Computed properties of TaIr2Ga (P4/mmm)

The starting structure is a calculated one from the Alexandria database (agm001136341).

How was it computed?
Structure relaxed by PBEsol in a DFT program. Relaxed separately: the machine-learned potential PET-OMat-S.

Computing times, on virtual CPUs of a shared AMD EPYC server
Method | k-points | One run
PBEsol | 14×14×6 | 30 s on 1 CPU
r2SCAN | 14×14×6 | 44 s on 1 CPU
HSE06 | 11×11×5 | 28 s on 4 CPUs
PET-OMat-S | n/a | under 1 s on 1 CPU
One run is the wall time to compute the 4-atom cell from scratch, at fixed geometry with those k-points, plus any analysis of its bands, orbitals and charges, which differs between methods.

The plasma energy is the unscreened one, from the bands' slopes on the Fermi surface, which was sampled on a fine grid of its own, and not on the k-mesh. It is not the plasmon's energy, which is shifted by transitions between bands. Among metals that have been measured, Drude fits to optical data mostly come within 10% of such values for simple and noble metals. They are up to about 40% lower for transition metals and their compounds, and lower still for strongly correlated ones. The mean over directions is a root mean square. Spin-orbit coupling can matter with Ir and Ta: in tests on metals with 5d elements, it lowered the plasma energy by 5% typically and 17% at most. The resistivity is only the part that phonons cause in a perfect, ordered crystal, by the Boltzmann equation with harmonic phonons and no thermal expansion. In tests, half of 74 compounds measured 1.1 to 2 times r2SCAN's value, or 1.2 to 2.1 times PBEsol's, in part from their defects. A quarter measured more, carbides often several times as much, and a few about a third less than was computed. Spin-orbit coupling is left out, and can matter with Ir or Ta: in tests with Ta, W, Re, Ir and Pt, leaving it out put the resistivity 4 to 36% low. The mean over directions is the inverse of the mean conductivity, and is near a polycrystal's value.

What does the calculation predict?
Method | Formation energy (eV/atom) | Volume per atom (Å³) | Resistivity from phonons at 300 K (mean over directions), in μΩ cm | Drude plasma energy (mean over directions), in eV
PBEsol | −0.585 | 14.64 | 8.2 | 6.68
PET-OMat-S | −0.583 | 15.16 | n/a | n/a

It has no band gap in PBEsol, and the states at the Fermi level are mainly Ta d and Ir d. It has none in HSE06 either.

What is known of its stability?
At 0 K, PBEsol finds no imaginary vibration in a supercell of 200 atoms, though r2SCAN in a DFT program finds an imaginary vibration in a supercell of 200 atoms, which may only come from too few k-points.

Where are the atoms?
The crystal is tetragonal (P4/mmm). Its primitive cell in POSCAR format:
TaIr2Ga
1.0
2.8813 0 0
0 2.8813 0
0 0 7.0559
Ga Ta Ir
1 1 2
Direct
0.5 0.5 0.5
0.5 0.5 0
0 0 0.2674
0 0 0.7326